Relaxed structures: Ti2Co4Al3

In Ti2Co4Al3, one Al atom in 12 (14-fold site) was replaced by Si or Sn. All runs used one cell of 36 atoms, in which the atoms and the lattice relaxed.

Ti2Co4Al3 (P-3m1), spin-polarized, relaxed in PBEsol:
{"group": "P-3m1", "cell": {"a": 4.079, "c": 7.694}, "sites": [["Al", "1a", 0, 0, 0], ["Al", "2d", "1/3", "2/3", 0.4229], ["Co", "2c", 0, 0, 0.3284], ["Co", "2d", "1/3", "2/3", 0.1073], ["Ti", "2d", "1/3", "2/3", 0.7875]]}

Ti2Co4Al3 (P-3m1), spin-polarized, relaxed in HSE12 (doubtful):
{"group": "P-3m1", "cell": {"a": 4.21, "c": 7.76}, "sites": [["Al", "1a", 0, 0, 0], ["Al", "2d", "1/3", "2/3", 0.5801], ["Co", "2c", 0, 0, 0.3447], ["Co", "2d", "1/3", "2/3", 0.891], ["Ti", "2d", "1/3", "2/3", 0.2085]]}

Si substituting for Al (14-fold site) in Ti2Co4Al3 (P-3m1), 1 in 12, spin-polarized, relaxed in PBEsol:
{"group": "P3m1", "cell": {"a": 8.145, "c": 7.687}, "sites": [["Al", "1a", 0, 0, 0.5801], ["Al", "1c", "2/3", "1/3", 0.9973], ["Al", "3d", 0.0077, 0.5038, 0.574], ["Al", "3d", 0.1668, 0.3335, 0.0014], ["Al", "3d", 0.3341, 0.1671, 0.4244], ["Co", "1a", 0, 0, 0.8982], ["Co", "1b", "1/3", "2/3", 0.1039], ["Co", "1c", "2/3", "1/3", 0.3241], ["Co", "1c", "2/3", "1/3", 0.6666], ["Co", "3d", 0.0013, 0.5006, 0.8905], ["Co", "3d", 0.1645, 0.329, 0.6757], ["Co", "3d", 0.1707, 0.3414, 0.335], ["Co", "3d", 0.3327, 0.1663, 0.1089], ["Si", "1b", "1/3", "2/3", 0.406], ["Ti", "1a", 0, 0, 0.2151], ["Ti", "1b", "1/3", "2/3", 0.7812], ["Ti", "3d", 0.3339, 0.167, 0.7875], ["Ti", "3d", 0.5005, 0.0009, 0.2117]]}

Si substituting for Al (14-fold site) in Ti2Co4Al3 (P-3m1), 1 in 12, spin-polarized, relaxed in r2SCAN (doubtful):
{"group": "P3m1", "cell": {"a": 8.293, "c": 7.676}, "sites": [["Al", "1a", 0, 0, 0.5775], ["Al", "1b", "1/3", "2/3", 0.9993], ["Al", "3d", 0.166, 0.332, 0.424], ["Al", "3d", 0.334, 0.167, 0.0002], ["Al", "3d", 0.5015, 0.003, 0.5732], ["Co", "1a", 0, 0, 0.8934], ["Co", "1b", "1/3", "2/3", 0.3442], ["Co", "1b", "1/3", "2/3", 0.6537], ["Co", "1c", "2/3", "1/3", 0.1123], ["Co", "3d", 0.1664, 0.3329, 0.1084], ["Co", "3d", 0.3314, 0.1657, 0.659], ["Co", "3d", 0.3412, 0.1706, 0.3462], ["Co", "3d", 0.5004, 0.0009, 0.8901], ["Si", "1c", "2/3", "1/3", 0.4192], ["Ti", "1a", 0, 0, 0.2123], ["Ti", "1c", "2/3", "1/3", 0.7846], ["Ti", "3d", 0.0003, 0.5002, 0.2116], ["Ti", "3d", 0.167, 0.334, 0.7884]]}

Si substituting for Al (14-fold site) in Ti2Co4Al3 (P-3m1), 1 in 12, spin-polarized, relaxed in HSE12 (doubtful):
{"group": "P3m1", "cell": {"a": 8.414, "c": 7.709}, "sites": [["Al", "1b", "1/3", "2/3", 0.0009], ["Al", "1c", "2/3", "1/3", 0.4202], ["Al", "3d", 0.1661, 0.3322, 0.4244], ["Al", "3d", 0.333, 0.1665, 0.0001], ["Al", "3d", 0.5003, 0.0006, 0.5778], ["Co", "1a", 0, 0, 0.8867], ["Co", "1b", "1/3", "2/3", 0.3458], ["Co", "1b", "1/3", "2/3", 0.6572], ["Co", "1c", "2/3", "1/3", 0.1085], ["Co", "3d", 0.1662, 0.3324, 0.1116], ["Co", "3d", 0.3273, 0.1637, 0.6535], ["Co", "3d", 0.3342, 0.1671, 0.342], ["Co", "3d", 0.5003, 0.0005, 0.8896], ["Si", "1a", 0, 0, 0.5834], ["Ti", "1a", 0, 0, 0.2123], ["Ti", "1c", "2/3", "1/3", 0.7902], ["Ti", "3d", 0.0005, 0.5003, 0.2083], ["Ti", "3d", 0.167, 0.3341, 0.791]]}

Si substituting for Al (14-fold site) in Ti2Co4Al3 (P-3m1), 1 in 12, spin-polarized, relaxed in HSE06 (doubtful):
{"group": "P3m1", "cell": {"a": 8.395, "c": 7.694}, "sites": [["Al", "1a", 0, 0, 0.5795], ["Al", "1c", "2/3", "1/3", 0.9991], ["Al", "3d", 0.0011, 0.5006, 0.5757], ["Al", "3d", 0.1668, 0.3337, 0.9999], ["Al", "3d", 0.3325, 0.1663, 0.4221], ["Co", "1a", 0, 0, 0.8916], ["Co", "1b", "1/3", "2/3", 0.113], ["Co", "1c", "2/3", "1/3", 0.3445], ["Co", "1c", "2/3", "1/3", 0.6531], ["Co", "3d", 0.001, 0.5005, 0.8888], ["Co", "3d", 0.1662, 0.3325, 0.6569], ["Co", "3d", 0.1699, 0.3399, 0.3481], ["Co", "3d", 0.3328, 0.1664, 0.1101], ["Si", "1b", "1/3", "2/3", 0.4159], ["Ti", "1a", 0, 0, 0.2099], ["Ti", "1b", "1/3", "2/3", 0.7872], ["Ti", "3d", 0.3339, 0.1669, 0.7913], ["Ti", "3d", 0.5004, 0.0009, 0.2092]]}

Sn substituting for Al (14-fold site) in Ti2Co4Al3 (P-3m1), 1 in 12, spin-polarized, relaxed in PBEsol:
{"group": "P3m1", "cell": {"a": 8.199, "c": 7.743}, "sites": [["Al", "1a", 0, 0, 0.4236], ["Al", "1c", "2/3", "1/3", 0.9983], ["Al", "3d", 0.1664, 0.3329, 0.0015], ["Al", "3d", 0.3316, 0.1658, 0.5784], ["Al", "3d", 0.5059, 0.0119, 0.4163], ["Co", "1a", 0, 0, 0.1079], ["Co", "1b", "1/3", "2/3", 0.903], ["Co", "1c", "2/3", "1/3", 0.3189], ["Co", "1c", "2/3", "1/3", 0.668], ["Co", "3d", 0.1619, 0.3237, 0.6779], ["Co", "3d", 0.1661, 0.3322, 0.3298], ["Co", "3d", 0.3345, 0.1673, 0.8929], ["Co", "3d", 0.5004, 0.0008, 0.1055], ["Sn", "1b", "1/3", "2/3", 0.5728], ["Ti", "1a", 0, 0, 0.7896], ["Ti", "1b", "1/3", "2/3", 0.2109], ["Ti", "3d", 0.3308, 0.1654, 0.2109], ["Ti", "3d", 0.5015, 0.003, 0.7891]]}

Sn substituting for Al (14-fold site) in Ti2Co4Al3 (P-3m1), 1 in 12, spin-polarized, relaxed in r2SCAN (doubtful):
{"group": "P3m1", "cell": {"a": 8.355, "c": 7.727}, "sites": [["Al", "1a", 0, 0, 0.5741], ["Al", "1b", "1/3", "2/3", 0.0003], ["Al", "3d", 0.0115, 0.5057, 0.581], ["Al", "3d", 0.1665, 0.333, 0.4234], ["Al", "3d", 0.3325, 0.1662, 0.999], ["Co", "1a", 0, 0, 0.8902], ["Co", "1b", "1/3", "2/3", 0.3471], ["Co", "1b", "1/3", "2/3", 0.6632], ["Co", "1c", "2/3", "1/3", 0.1007], ["Co", "3d", 0.0001, 0.5, 0.8927], ["Co", "3d", 0.1669, 0.3338, 0.1082], ["Co", "3d", 0.3226, 0.1613, 0.3389], ["Co", "3d", 0.3309, 0.1655, 0.6542], ["Sn", "1c", "2/3", "1/3", 0.43], ["Ti", "1a", 0, 0, 0.21], ["Ti", "1c", "2/3", "1/3", 0.7921], ["Ti", "3d", 0.0035, 0.5018, 0.2101], ["Ti", "3d", 0.1657, 0.3313, 0.7899]]}

Sn substituting for Al (14-fold site) in Ti2Co4Al3 (P-3m1), 1 in 12, spin-polarized, relaxed in HSE12 (doubtful):
{"group": "P3m1", "cell": {"a": 8.477, "c": 7.781}, "sites": [["Al", "1a", 0, 0, 0], ["Al", "1b", "1/3", "2/3", 0.5766], ["Al", "3d", 0.0008, 0.5004, 0.9988], ["Al", "3d", 0.1667, 0.3333, 0.4216], ["Al", "3d", 0.3226, 0.1613, 0.5826], ["Co", "1a", 0, 0, 0.3455], ["Co", "1a", 0, 0, 0.6601], ["Co", "1b", "1/3", "2/3", 0.8884], ["Co", "1c", "2/3", "1/3", 0.1041], ["Co", "3d", 0.001, 0.5005, 0.6557], ["Co", "3d", 0.0093, 0.5047, 0.3388], ["Co", "3d", 0.1664, 0.3328, 0.1098], ["Co", "3d", 0.3334, 0.1667, 0.8908], ["Sn", "1c", "2/3", "1/3", 0.4299], ["Ti", "1b", "1/3", "2/3", 0.2059], ["Ti", "1c", "2/3", "1/3", 0.7953], ["Ti", "3d", 0.1675, 0.335, 0.7926], ["Ti", "3d", 0.3304, 0.1652, 0.2072]]}

Sn substituting for Al (14-fold site) in Ti2Co4Al3 (P-3m1), 1 in 12, spin-polarized, relaxed in HSE06 (doubtful):
{"group": "P3m1", "cell": {"a": 8.451, "c": 7.76}, "sites": [["Al", "1a", 0, 0, 0.5766], ["Al", "1c", "2/3", "1/3", 0.9997], ["Al", "3d", 0.1662, 0.3325, 0.999], ["Al", "3d", 0.3332, 0.1666, 0.4212], ["Al", "3d", 0.5052, 0.0103, 0.5832], ["Co", "1a", 0, 0, 0.8889], ["Co", "1b", "1/3", "2/3", 0.1032], ["Co", "1c", "2/3", "1/3", 0.3477], ["Co", "1c", "2/3", "1/3", 0.6579], ["Co", "3d", 0, 0.5, 0.8914], ["Co", "3d", 0.1618, 0.3237, 0.3408], ["Co", "3d", 0.166, 0.3319, 0.6537], ["Co", "3d", 0.3339, 0.1669, 0.1094], ["Sn", "1b", "1/3", "2/3", 0.429], ["Ti", "1a", 0, 0, 0.2066], ["Ti", "1b", "1/3", "2/3", 0.7948], ["Ti", "3d", 0.3316, 0.1658, 0.7923], ["Ti", "3d", 0.5016, 0.0032, 0.2076]]}
